Relaxed structures from a DFT study of interstitial Zn in AlSb (F-43m)

They can include metastable forms and reference structures, such as a clean host or a free molecule. Learned potentials proposed many of the starting structures, and made any amorphous part.

A periodic cell (Al27Sb27Zn, charge -1, net moment 1 μB), relaxed in DD-RSH-CAM:
55
Lattice="9.2372 0 -9.2372 0 9.2372 -9.2372 9.2372 9.2372 0" pbc="T T T"
Sb 13.861 13.871 -16.965
Sb 10.763 10.808 -16.926
Sb 16.929 16.953 -16.924
Al 9.256 6.178 -15.393
Al 12.291 9.242 -15.397
Sb 16.97 13.865 -13.864
Sb 10.768 7.728 -13.837
Sb 7.684 10.792 -13.844
Sb 13.845 10.759 -13.839
Zn 13.83 13.812 -13.845
Sb 10.721 13.87 -13.821
Sb 13.839 16.981 -13.846
Al 9.248 3.09 -12.299
Al 12.306 6.175 -12.303
Al 9.212 9.243 -12.301
Al 15.401 9.241 -12.285
Al 12.261 12.284 -12.26
Al 15.383 15.378 -12.303
Sb 10.766 4.656 -10.761
Sb 7.673 7.711 -10.777
Sb 13.842 7.725 -10.763
Sb 4.607 10.79 -10.766
Sb 16.927 10.812 -10.76
Sb 7.677 13.875 -10.767
Sb 10.759 16.953 -10.762
Sb 10.723 10.761 -10.721
Sb 13.824 13.863 -10.714
Al 9.225 0.015 -9.225
Al 6.155 3.086 -9.202
Al 12.3 3.086 -9.242
Al 3.054 6.179 -9.199
Al 9.226 6.188 -9.226
Al 15.398 6.179 -9.248
Al 6.153 9.244 -9.236
Al 12.303 9.246 -9.211
Al 9.225 12.339 -9.219
Sb 7.691 4.655 -7.684
Sb 4.615 7.725 -7.684
Sb 10.765 7.729 -7.679
Sb 7.725 10.764 -7.718
Sb 13.849 10.791 -7.681
Sb 10.776 13.875 -7.676
Al 6.158 0.012 -6.155
Al 12.289 6.152 -6.157
Al 6.182 12.29 -6.183
Al 3.074 3.087 -6.141
Al 9.209 3.086 -6.149
Al 6.152 6.175 -6.143
Al 9.237 9.251 -6.142
Sb 4.611 4.641 -4.603
Sb 7.684 7.729 -4.606
Sb 10.771 10.797 -4.601
Al 3.055 0.014 -3.057
Al 6.147 3.084 -3.067
Al 9.193 6.177 -3.053

A periodic cell (Al27Sb27Zn, charge -2), relaxed in DD-RSH-CAM:
55
Lattice="9.2372 0 -9.2372 0 9.2372 -9.2372 9.2372 9.2372 0" pbc="T T T"
Sb 13.874 13.853 -16.99
Sb 10.772 10.808 -16.943
Sb 16.943 16.942 -16.938
Al 12.302 15.346 -15.408
Al 15.409 18.463 -15.408
Sb 10.786 7.724 -13.85
Sb 13.857 10.748 -13.854
Sb 7.691 10.777 -13.857
Zn 13.844 13.811 -13.856
Sb 16.995 13.851 -13.88
Sb 13.854 16.954 -13.861
Sb 10.72 13.858 -13.831
Al 9.225 9.227 -12.311
Al 6.16 12.301 -12.316
Al 12.271 12.276 -12.276
Al 15.404 15.341 -12.316
Sb 10.783 4.652 -10.776
Sb 7.684 7.696 -10.794
Sb 13.854 7.717 -10.781
Sb 4.618 10.769 -10.783
Sb 16.941 10.814 -10.771
Sb 7.683 13.865 -10.782
Sb 10.764 16.943 -10.78
Sb 10.739 10.752 -10.738
Sb 13.838 13.85 -10.721
Al 9.235 0.004 -9.24
Al 6.169 3.071 -9.204
Al 3.062 6.169 -9.215
Al 9.24 6.175 -9.236
Al 6.171 9.225 -9.249
Al 12.31 9.227 -9.226
Al 9.238 12.329 -9.235
Sb 7.699 4.653 -7.693
Sb 4.627 7.715 -7.697
Sb 10.786 7.713 -7.685
Sb 7.738 10.754 -7.731
Sb 13.861 10.776 -7.694
Sb 10.792 13.869 -7.692
Al 9.208 3.07 -6.162
Al 0.042 6.165 -6.169
Al 6.163 6.161 -6.154
Al 3.061 9.231 -6.18
Al 9.249 9.232 -6.159
Al 6.198 12.278 -6.197
Al 12.318 12.306 -6.158
Sb 4.622 4.626 -4.618
Sb 7.688 7.727 -4.619
Sb 10.784 10.782 -4.616
Al 0.035 3.073 -3.074
Al 3.08 6.159 -3.081
Al 9.189 6.163 -3.069
Al 6.18 9.232 -3.055
Al 12.3 9.225 -3.075
Al 3.073 3.065 -0.031
Al 6.174 6.165 -0.029
